Relaxed structures: In2PAs

In In2PAs, every P atom was replaced by N or Sb. Each began in the structure of In2PAs, and the atoms and the lattice relaxed within its symmetry.

In2NAs (R3m), relaxed in PBEsol (Quantum ESPRESSO):
{"group": "R3m", "cell": {"a": 3.854, "c": 19.773}, "sites": [["As", "3a", 0, 0, 0.8791], ["In", "3a", 0, 0, 0.0131], ["In", "3a", 0, 0, 0.4833], ["N", "3a", 0, 0, 0.3744]]}
